Crystal record: Pt3Te2 (I4/mmm)

The starting structure is that of Hf3Te2 (I4/mmm), with Hf replaced by Pt.

VASP relaxed the cell in PBE+D3(BJ), with PBE PAW potentials (Te, Pt), a 450 eV cutoff, Gaussian smearing of 0.1 eV.

Computing times, on virtual CPUs of a shared server
Method | k-points | One run
PBE+D3(BJ) (VASP) | 10×10×10 | 93 s on 1 CPU
One run is the wall time to compute the 5-atom cell from scratch, at fixed geometry with those k-points, plus any analysis of its bands, orbitals and charges, which differs between methods.

The density of states is a broadened average over interpolated bands, and can be 20% or more from the value at the Fermi level itself.

Formation energy (eV/atom): PBE+D3(BJ) gives −0.060
Volume per atom (Å³): PBE+D3(BJ) gives 20.57
Bulk modulus (GPa): PBE+D3(BJ) gives 72
Density of states at E_F (states/eV per atom): PBE+D3(BJ) gives 0.41
Shear modulus (GPa): PBE+D3(BJ) gives 19
Highest phonon at Γ (cm⁻¹): PBE+D3(BJ) gives 195

It has no band gap in PBE+D3(BJ), and the states at the Fermi level are mainly Pt d.

At 0 K, PBE+D3(BJ) finds no imaginary vibration at the zone centre.

Tetragonal, I4/mmm (No. 139), with a = 3.541 Å, c = 16.405 Å
Te 4e (0, 0, 0.3420)
Pt 4e (0, 0, 0.0902), 2b (0, 0, 1/2)